Computed properties of Hf2Nb2MoC5 (R-3m)

Hf2Nb2MoC5 was built from Ta2Nb2MoC5 (R-3m; itself made from TaC by substitution) by replacing Ta by Hf.

Method
VASP relaxed the cell in PBE, with PBE PAW potentials (C, Nb_sv, Mo_sv, Hf_pv), a 520 eV cutoff, Gaussian smearing of 0.1 eV. A copy was also relaxed with the machine-learned potential MACE-MPA-0.

Computing times, on virtual CPUs of a shared server
Method | k-points | One run
PBE (VASP) | 12×12×12 | 4.1 min on 4 CPUs
r2SCAN+rVV10 (VASP) | 12×12×12 | 6.7 min on 16 CPUs
MACE-MPA-0 | n/a | under 1 s on 1 CPU
One run is the wall time to compute the 10-atom cell from scratch, at fixed geometry with those k-points, plus any analysis of its bands, orbitals and charges, which differs between methods.

The density of states is a broadened average over interpolated bands, and can be 20% or more from the value at the Fermi level itself. The formation energy's elemental references include diamond-cubic C.

Properties
Method | Formation energy (eV/atom) | Volume per atom (Å³) | Bulk modulus (GPa) | Density of states at E_F (states/eV per atom)
PBE | −0.636 | 11.56 | n/a | 0.33
MACE-MPA-0 | −0.598 | 11.68 | 301 | n/a

It has no band gap in PBE, and the states at the Fermi level are mainly Nb d and Mo d.

Stability
At 0 K, MACE-MPA-0 finds it unstable, with imaginary vibration at the zone centre (down to 61i cm⁻¹).

Structure
{"space_group": "R-3m (No. 166, hexagonal axes)", "abc_angstrom": [3.204, 3.204, 39.007], "angles": [90, 90, 120], "sites": [["C", "6c", 0, 0, 0.4033], ["C", "3a", 0, 0, 0], ["C", "6c", 0, 0, 0.198], ["Nb", "6c", 0, 0, 0.1029], ["Mo", "3b", 0, 0, 0.5], ["Hf", "6c", 0, 0, 0.2988]]}